Relaxed structures: Cu2CdSiTe4

In Cu2CdSiTe4, every Cu atom was replaced by Li or Au. Each began in the structure of Cu2CdSiTe4, and the atoms and the lattice relaxed within its symmetry.

Cu2CdSiTe4 (I-42m), relaxed in LDA (Quantum ESPRESSO):
{"group": "I-42m", "cell": {"a": 6.036, "c": 11.706}, "sites": [["Cd", "2a", 0, 0, 0], ["Cu", "4d", 0, 0.5, 0.25], ["Si", "2b", 0, 0, 0.5], ["Te", "8i", 0.2322, 0.2322, 0.6359]]}

Cu2CdSiTe4 (I-42m), relaxed in MS1 (VASP):
{"group": "I-42m", "cell": {"a": 6.117, "c": 11.803}, "sites": [["Cd", "2a", 0, 0, 0], ["Cu", "4d", 0, 0.5, 0.25], ["Si", "2b", 0, 0, 0.5], ["Te", "8i", 0.2302, 0.2302, 0.636]]}

Cu2CdSiTe4 (I-42m), relaxed in r2SCANh (VASP):
{"group": "I-42m", "cell": {"a": 6.139, "c": 11.845}, "sites": [["Cd", "2a", 0, 0, 0], ["Cu", "4d", 0, 0.5, 0.25], ["Si", "2b", 0, 0, 0.5], ["Te", "8i", 0.2287, 0.2287, 0.6337]]}

Li2CdSiTe4 (I-42m), relaxed in LDA (Quantum ESPRESSO):
{"group": "I-42m", "cell": {"a": 6.101, "c": 12.247}, "sites": [["Cd", "2a", 0, 0, 0], ["Li", "4d", 0, 0.5, 0.25], ["Si", "2b", 0, 0, 0.5], ["Te", "8i", 0.2288, 0.2288, 0.627]]}

Li2CdSiTe4 (I-42m), relaxed in MS1 (VASP):
{"group": "I-42m", "cell": {"a": 6.231, "c": 12.595}, "sites": [["Cd", "2a", 0, 0, 0], ["Li", "4d", 0, 0.5, 0.25], ["Si", "2b", 0, 0, 0.5], ["Te", "8i", 0.2264, 0.2264, 0.6237]]}

Li2CdSiTe4 (I-42m), relaxed in r2SCANh (VASP):
{"group": "I-42m", "cell": {"a": 6.2, "c": 12.646}, "sites": [["Cd", "2a", 0, 0, 0], ["Li", "4d", 0, 0.5, 0.25], ["Si", "2b", 0, 0, 0.5], ["Te", "8i", 0.2257, 0.2257, 0.623]]}

Au2CdSiTe4 (I-42m), relaxed in LDA (Quantum ESPRESSO):
{"group": "I-42m", "cell": {"a": 6.23, "c": 12.201}, "sites": [["Au", "4d", 0, 0.5, 0.25], ["Cd", "2a", 0, 0, 0], ["Si", "2b", 0, 0, 0.5], ["Te", "8i", 0.2316, 0.2316, 0.6255]]}

Au2CdSiTe4 (I-42m), relaxed in MS1 (VASP):
{"group": "I-42m", "cell": {"a": 6.3, "c": 12.189}, "sites": [["Au", "4d", 0, 0.5, 0.25], ["Cd", "2a", 0, 0, 0], ["Si", "2b", 0, 0, 0.5], ["Te", "8i", 0.2295, 0.2295, 0.6276]]}

Au2CdSiTe4 (I-42m), relaxed in r2SCAN+D3(BJ) (GPAW):
{"group": "I-42m", "cell": {"a": 6.284, "c": 12.276}, "sites": [["Au", "4d", 0, 0.5, 0.25], ["Cd", "2a", 0, 0, 0], ["Si", "2b", 0, 0, 0.5], ["Te", "8i", 0.2293, 0.2293, 0.6244]]}

Au2CdSiTe4 (I-42m), relaxed in r2SCANh (VASP):
{"group": "I-42m", "cell": {"a": 6.304, "c": 12.285}, "sites": [["Au", "4d", 0, 0.5, 0.25], ["Cd", "2a", 0, 0, 0], ["Si", "2b", 0, 0, 0.5], ["Te", "8i", 0.2278, 0.2278, 0.6243]]}
